Relaxed structures: TlAlPAs

One point defect at a time was put into TlAlPAs: Tl vacancy; Tl interstitial. The perfect cell has 36 atoms. Its lattice was held, and the atoms relaxed.

A neutral Tl vacancy in TlAlPAs (P3m1), 36-atom cell, spin-polarized, relaxed in PBEsol (VASP):
{"group": "R3m", "cell": {"a": 12.303, "c": 20.456}, "sites": [["Al", "9b", 0.2106, 0.1053, 0.5571], ["Al", "9b", 0.2174, 0.1087, 0.89], ["Al", "9b", 0.2213, 0.4426, 0.8947], ["As", "9b", 0.1572, 0.0786, 0.7696], ["As", "9b", 0.2192, 0.4385, 0.1021], ["As", "9b", 0.2201, 0.4402, 0.774], ["P", "3a", 0, 0, 0.2574], ["P", "3a", 0, 0, 0.5985], ["P", "3a", 0, 0, 0.9293], ["P", "18c", 0.001, 0.3307, 0.589], ["Tl", "3a", 0, 0, 0.054], ["Tl", "3a", 0, 0, 0.3856], ["Tl", "18c", 0.0189, 0.3473, 0.3842]]}

A neutral Tl interstitial in TlAlPAs (P3m1), 36-atom cell, relaxed in PBEsol (VASP):
{"group": "R3m", "cell": {"a": 12.303, "c": 20.456}, "sites": [["Al", "9b", 0.11, 0.2201, 0.3339], ["Al", "9b", 0.1103, 0.5552, 0.6659], ["Al", "9b", 0.1108, 0.2216, 0.6726], ["As", "9b", 0.0893, 0.1787, 0.5552], ["As", "9b", 0.1053, 0.2107, 0.2145], ["As", "9b", 0.1072, 0.2145, 0.8797], ["P", "9b", 0.2174, 0.4347, 0.3715], ["P", "9b", 0.2212, 0.1106, 0.0315], ["P", "9b", 0.2222, 0.4444, 0.031], ["Tl", "3a", 0, 0, 0.7828], ["Tl", "9b", 0.2003, 0.4005, 0.5052], ["Tl", "9b", 0.2134, 0.4267, 0.1565], ["Tl", "9b", 0.218, 0.436, 0.8247]]}
